Relaxed structures: Zr3NbC4

Biaxial strain was applied to Zr3NbC4 in the (0001) plane. Positive strain is tensile. Indices refer to the conventional cell of the ordered crystal (R-3m). On the cubic axes of the simpler crystal in which Zr and Nb aren't told apart, (0001) is of the type {111}. The atoms and the rest of the lattice relaxed, so that the only stress is the imposed one.

Zr3NbC4 (R-3m), -1% biaxial strain in the (0001) plane, relaxed in PBEsol (VASP):
{"group": "R-3m", "cell": {"a": 3.227, "c": 32.173}, "sites": [["C", "6c", 0, 0, 0.1241], ["C", "6c", 0, 0, 0.3722], ["Nb", "3a", 0, 0, 0], ["Zr", "3b", 0, 0, 0.5], ["Zr", "6c", 0, 0, 0.2513]]}

Zr3NbC4 (R-3m), +1% biaxial strain in the (0001) plane, relaxed in PBEsol (VASP):
{"group": "R-3m", "cell": {"a": 3.292, "c": 31.786}, "sites": [["C", "6c", 0, 0, 0.1241], ["C", "6c", 0, 0, 0.3722], ["Nb", "3a", 0, 0, 0], ["Zr", "3b", 0, 0, 0.5], ["Zr", "6c", 0, 0, 0.2514]]}

Zr3NbC4 (R-3m), +2% biaxial strain in the (0001) plane, relaxed in PBEsol (VASP):
{"group": "R-3m", "cell": {"a": 3.325, "c": 31.595}, "sites": [["C", "6c", 0, 0, 0.1241], ["C", "6c", 0, 0, 0.3722], ["Nb", "3a", 0, 0, 0], ["Zr", "3b", 0, 0, 0.5], ["Zr", "6c", 0, 0, 0.2514]]}

Zr3NbC4 (R-3m), +2% biaxial strain in the (0001) plane, other dimensions held, relaxed in PBEsol (VASP):
{"group": "R-3m", "cell": {"a": 3.325, "c": 31.978}, "sites": [["C", "6c", 0, 0, 0.1241], ["C", "6c", 0, 0, 0.3722], ["Nb", "3a", 0, 0, 0], ["Zr", "3b", 0, 0, 0.5], ["Zr", "6c", 0, 0, 0.2514]]}
